Relaxed structures: Cd5ZnSe5Te

One point defect at a time was put into Cd5ZnSe5Te: Cd vacancy (site 1 of 3); Te-on-Cd antisite (site 2 of 3); Te-on-Cd antisite (site 3 of 3). The perfect cell has 36 atoms. Its lattice was held, and the atoms relaxed.

Cd5ZnSe5Te (P3), relaxed in r2SCAN+rVV10:
{"group": "P3", "cell": {"a": 7.454, "c": 7.041}, "sites": [["Cd", "1b", "1/3", "2/3", 0.9784], ["Cd", "1c", "2/3", "1/3", 0.0016], ["Cd", "3d", 0.3261, 0.3098, 0.5074], ["Se", "1a", 0, 0, 0.3489], ["Se", "1c", "2/3", "1/3", 0.3779], ["Se", "3d", 0.3149, 0.3098, 0.8827], ["Te", "1b", "1/3", "2/3", 0.378], ["Zn", "1a", 0, 0, 0.9999]]}

A neutral Cd vacancy (site 1 of 3) in Cd5ZnSe5Te (P3), 36-atom cell, relaxed in r2SCAN:
35
Lattice="7.4975 0 7.0742 -3.7488 6.493 7.0742 -3.7488 -6.493 7.0742" pbc="T T T"
Se -0.003 0.001 2.487
Se -2.599 4.474 6.072
Se 5.179 0.045 6.229
Se -2.572 -4.464 6.258
Se 1.153 -2.045 6.269
Se -2.367 0.027 6.256
Se 1.199 2.03 6.256
Zn -0.017 0.016 7.057
Cd -3.685 2.28 7.055
Zn -3.693 6.415 7.062
Cd 3.759 2.162 7.157
Se -0.025 0.006 9.557
Te 3.769 -2.177 9.734
Se -3.748 2.162 9.749
Se -0.02 -4.355 9.753
Te -4.071 -2.166 9.847
Se 3.881 2.339 9.79
Te 0.014 4.32 9.763
Cd 1.108 -2.131 10.635
Cd -2.458 0.024 10.646
Cd 1.401 2.015 10.624
Cd -2.527 -4.403 10.656
Cd 5.07 0.172 10.65
Cd -2.645 4.374 10.693
Se 1.129 -2.045 13.286
Se -2.34 0.015 13.32
Se 1.231 2.006 13.297
Cd -3.857 -2.155 13.997
Cd 0.043 4.328 13.957
Cd 3.707 -2.156 14.1
Cd -3.761 2.144 14.139
Zn 0.015 0.012 14.198
Se 0.132 -0.17 16.635
Cd -2.268 0.079 17.701
Cd 1.262 1.929 17.727

A neutral Cd vacancy (site 1 of 3) in Cd5ZnSe5Te (P3), 36-atom cell, relaxed in PBEsol:
35
Lattice="7.4319 0 7.0173 -3.7159 6.4362 7.0173 -3.7159 -6.4362 7.0173" pbc="T T T"
Se -0.002 0.002 2.47
Se -2.572 4.43 5.979
Se -2.55 -4.421 6.204
Se 1.149 -2.032 6.221
Se -2.354 0.024 6.203
Se 5.132 0.047 6.178
Se 1.197 2.021 6.204
Zn -0.017 0.019 6.999
Cd -3.646 2.264 6.996
Zn -3.654 6.352 7.004
Cd 3.732 2.147 7.114
Se -0.027 0.011 9.485
Se -0.02 -4.319 9.67
Te 3.737 -2.156 9.652
Se -3.716 2.14 9.665
Se 3.874 2.368 9.728
Te 0.015 4.283 9.678
Te -4.103 -2.149 9.786
Cd 1.1 -2.113 10.546
Cd 1.4 2.003 10.535
Cd -2.513 -4.344 10.564
Cd -2.451 0.003 10.554
Cd 5.015 0.178 10.558
Cd -2.619 4.334 10.612
Se 1.126 -2.032 13.177
Se -2.32 0.007 13.21
Se 1.226 1.989 13.188
Cd 0.049 4.289 13.845
Cd -3.828 -2.138 13.884
Cd 3.678 -2.139 14.011
Cd -3.728 2.119 14.021
Zn 0.018 0.006 14.095
Se 0.151 -0.211 16.523
Cd -2.245 0.081 17.556
Cd 1.241 1.912 17.577

A neutral Cd vacancy (site 1 of 3) in Cd5ZnSe5Te (P3), 36-atom cell, relaxed in r2SCAN+rVV10:
35
Lattice="7.4543 0 7.0406 -3.7272 6.4556 7.0406 -3.7272 -6.4556 7.0406" pbc="T T T"
Se -0.003 0.001 2.468
Se -2.589 4.452 6
Se -2.559 -4.437 6.225
Se 1.146 -2.033 6.245
Se -2.356 0.027 6.227
Se 5.147 0.052 6.202
Se 1.196 2.022 6.229
Zn -0.018 0.02 7.024
Cd -3.658 2.274 7.016
Zn -3.67 6.374 7.024
Cd 3.739 2.156 7.14
Se -0.026 0.01 9.511
Se -0.021 -4.336 9.704
Te 3.753 -2.163 9.686
Se -3.726 2.149 9.697
Te 0.012 4.294 9.713
Te -4.085 -2.152 9.809
Se 3.879 2.372 9.763
Cd -2.518 -4.37 10.605
Cd 1.102 -2.121 10.577
Cd -2.448 0.017 10.597
Cd 5.035 0.184 10.597
Cd 1.403 2.003 10.577
Cd -2.635 4.35 10.651
Se 1.123 -2.037 13.216
Se 1.225 1.987 13.238
Se -2.321 0.009 13.26
Cd -3.846 -2.143 13.924
Cd 0.047 4.302 13.885
Cd 3.684 -2.144 14.038
Zn 0.02 0.001 14.144
Cd -3.739 2.126 14.069
Se 0.151 -0.215 16.571
Cd -2.246 0.078 17.619
Cd 1.248 1.906 17.638

A neutral Te-on-Cd antisite (site 2 of 3) in Cd5ZnSe5Te (P3), 36-atom cell, relaxed in r2SCAN:
{"group": "R3", "cell": {"a": 12.986, "c": 21.223}, "sites": [["Cd", "3a", 0, 0, 0.3402], ["Cd", "3a", 0, 0, 0.7007], ["Cd", "9b", 0.0008, 0.3261, 0.3294], ["Cd", "9b", 0.2071, 0.7852, 0.4968], ["Cd", "9b", 0.2135, 0.7807, 0.8291], ["Cd", "9b", 0.2167, 0.7752, 0.1677], ["Se", "9b", 0.001, 0.3356, 0.8722], ["Se", "9b", 0.0029, 0.6671, 0.8821], ["Se", "9b", 0.201, 0.7799, 0.7038], ["Se", "9b", 0.2029, 0.779, 0.3709], ["Se", "9b", 0.21, 0.7732, 0.0417], ["Te", "3a", 0, 0, 0.026], ["Te", "3a", 0, 0, 0.208], ["Te", "3a", 0, 0, 0.5553], ["Te", "3a", 0, 0, 0.8425], ["Zn", "9b", 0.0013, 0.6764, 0.3303]]}

A neutral Te-on-Cd antisite (site 2 of 3) in Cd5ZnSe5Te (P3), 36-atom cell, relaxed in PBEsol:
{"group": "R3", "cell": {"a": 12.872, "c": 21.052}, "sites": [["Cd", "3a", 0, 0, 0.3429], ["Cd", "3a", 0, 0, 0.6738], ["Cd", "9b", 0.0043, 0.3372, 0.9961], ["Cd", "9b", 0.2111, 0.7801, 0.1652], ["Cd", "9b", 0.2126, 0.7819, 0.8354], ["Cd", "9b", 0.216, 0.7778, 0.4924], ["Se", "9b", 0.0001, 0.3371, 0.2055], ["Se", "9b", 0.0049, 0.6697, 0.5484], ["Se", "9b", 0.2011, 0.7808, 0.7093], ["Se", "9b", 0.2079, 0.7739, 0.0399], ["Se", "9b", 0.2082, 0.7749, 0.368], ["Te", "3a", 0, 0, 0.0367], ["Te", "3a", 0, 0, 0.2113], ["Te", "3a", 0, 0, 0.5398], ["Te", "3a", 0, 0, 0.8693], ["Zn", "9b", 0.0011, 0.6715, 0.3301]]}

A neutral Te-on-Cd antisite (site 2 of 3) in Cd5ZnSe5Te (P3), 36-atom cell, relaxed in r2SCAN+rVV10:
{"group": "R3", "cell": {"a": 12.911, "c": 21.122}, "sites": [["Cd", "3a", 0, 0, 0.0351], ["Cd", "3a", 0, 0, 0.6736], ["Cd", "9b", 0.0008, 0.3257, 0.6625], ["Cd", "9b", 0.2068, 0.7852, 0.8305], ["Cd", "9b", 0.2137, 0.7805, 0.1614], ["Cd", "9b", 0.2168, 0.7746, 0.5012], ["Se", "9b", 0.0013, 0.3319, 0.5387], ["Se", "9b", 0.0038, 0.6672, 0.2155], ["Se", "9b", 0.2006, 0.7804, 0.0363], ["Se", "9b", 0.203, 0.779, 0.7046], ["Se", "9b", 0.21, 0.7731, 0.3754], ["Te", "3a", 0, 0, 0.1771], ["Te", "3a", 0, 0, 0.3588], ["Te", "3a", 0, 0, 0.5413], ["Te", "3a", 0, 0, 0.8901], ["Zn", "9b", 0.0014, 0.6769, 0.6636]]}

A neutral Te-on-Cd antisite (site 3 of 3) in Cd5ZnSe5Te (P3), 36-atom cell, relaxed in r2SCAN:
{"group": "R3", "cell": {"a": 12.986, "c": 21.223}, "sites": [["Cd", "3a", 0, 0, 0.3372], ["Cd", "3a", 0, 0, 0.6623], ["Cd", "9b", 0.0035, 0.6668, 0.0032], ["Cd", "9b", 0.2098, 0.4451, 0.1646], ["Cd", "9b", 0.2103, 0.0923, 0.8246], ["Cd", "9b", 0.2142, 0.4468, 0.8373], ["Se", "3a", 0, 0, 0.213], ["Se", "3a", 0, 0, 0.5369], ["Se", "3a", 0, 0, 0.8691], ["Se", "9b", 0.0052, 0.336, 0.5483], ["Se", "9b", 0.1985, 0.4217, 0.7113], ["Se", "9b", 0.2066, 0.4378, 0.0392], ["Se", "9b", 0.2086, 0.4391, 0.3671], ["Te", "3a", 0, 0, 0.0354], ["Te", "9b", 0.0001, 0.6609, 0.205], ["Zn", "9b", 0.002, 0.331, 0.3297]]}

A neutral Te-on-Cd antisite (site 3 of 3) in Cd5ZnSe5Te (P3), 36-atom cell, relaxed in PBEsol:
{"group": "R3", "cell": {"a": 12.872, "c": 21.052}, "sites": [["Cd", "3a", 0, 0, 0.3362], ["Cd", "3a", 0, 0, 0.6611], ["Cd", "9b", 0.0002, 0.67, 0.3364], ["Cd", "9b", 0.208, 0.0918, 0.8246], ["Cd", "9b", 0.2096, 0.4448, 0.1642], ["Cd", "9b", 0.214, 0.4459, 0.8376], ["Se", "3a", 0, 0, 0.212], ["Se", "3a", 0, 0, 0.5362], ["Se", "3a", 0, 0, 0.8734], ["Se", "9b", 0.0063, 0.3362, 0.5479], ["Se", "9b", 0.1986, 0.421, 0.7118], ["Se", "9b", 0.2072, 0.4381, 0.0389], ["Se", "9b", 0.2092, 0.4401, 0.3673], ["Te", "3a", 0, 0, 0.0363], ["Te", "9b", 0.0002, 0.6603, 0.205], ["Zn", "9b", 0.0018, 0.3311, 0.3295]]}

A neutral Te-on-Cd antisite (site 3 of 3) in Cd5ZnSe5Te (P3), 36-atom cell, relaxed in r2SCAN+rVV10:
{"group": "R3", "cell": {"a": 12.911, "c": 21.122}, "sites": [["Cd", "3a", 0, 0, 0.0049], ["Cd", "3a", 0, 0, 0.3279], ["Cd", "9b", 0.0037, 0.6673, 0.6698], ["Cd", "9b", 0.2088, 0.0914, 0.4906], ["Cd", "9b", 0.209, 0.4444, 0.8312], ["Cd", "9b", 0.2147, 0.4471, 0.5043], ["Se", "3a", 0, 0, 0.2028], ["Se", "3a", 0, 0, 0.5379], ["Se", "3a", 0, 0, 0.8806], ["Se", "9b", 0.0061, 0.3368, 0.2149], ["Se", "9b", 0.1982, 0.4209, 0.3783], ["Se", "9b", 0.2062, 0.4374, 0.7059], ["Se", "9b", 0.2089, 0.4395, 0.0334], ["Te", "3a", 0, 0, 0.7027], ["Te", "9b", 0.0066, 0.6733, 0.2049], ["Zn", "9b", 0.0018, 0.3313, 0.9961]]}
